Relaxed structures: CrAsBr

One point defect at a time was put into CrAsBr: As-on-Br antisite (site 1 of 2); C interstitial. The perfect cell has 24 atoms. Its lattice was held, and the atoms relaxed.

A neutral As-on-Br antisite (site 1 of 2) in CrAsBr (R3m), 24-atom cell, spin-polarized, relaxed in PBEsol (VASP):
{"group": "R3m", "cell": {"a": 7.086, "c": 34.072}, "sites": [["As", "3a", 0, 0, 0.1196], ["As", "3a", 0, 0, 0.3737], ["As", "3a", 0, 0, 0.865], ["As", "9b", 0.1736, 0.3472, 0.2085], ["As", "9b", 0.1743, 0.3485, 0.7117], ["Br", "3a", 0, 0, 0.6254], ["Br", "9b", 0.1731, 0.3462, 0.9587], ["Br", "9b", 0.1742, 0.3483, 0.4581], ["Cr", "3a", 0, 0, 0.2393], ["Cr", "3a", 0, 0, 0.7386], ["Cr", "9b", 0.1716, 0.3433, 0.3403], ["Cr", "9b", 0.1885, 0.377, 0.8354]]}

A neutral C interstitial in CrAsBr (R3m), 24-atom cell, spin-polarized, relaxed in PBEsol (VASP):
25
Lattice="-7.0865 0 0 3.5432 -6.1371 0 0 4.0914 11.3575" pbc="T T T"
Cr -1.925 -3.055 0.234
Cr 1.778 -3.055 0.234
Cr -3.617 -0.081 0.19
As -0.074 -4.119 1.324
As -3.617 -4.211 1.481
As -5.453 -0.965 1.463
As -1.781 -0.965 1.463
Cr -3.617 -2.048 2.387
Br -1.833 -3.062 4.071
Br 1.686 -3.062 4.071
Br -3.617 -0.193 4.246
Br -0.074 -0.19 4.182
Cr 3.47 -4.133 5.361
Cr -1.744 -1.202 5.857
Cr 1.597 -1.202 5.857
As -5.318 1.028 6.967
As -1.916 1.028 6.967
As -3.617 -2.275 7.102
As -0.074 -2.096 7.269
C -0.074 1.853 7.271
Cr -0.074 0.235 8.406
Br -3.617 2.029 9.906
Br -1.789 -0.959 9.96
Br 1.641 -0.959 9.96
Br -0.074 2.037 10.158
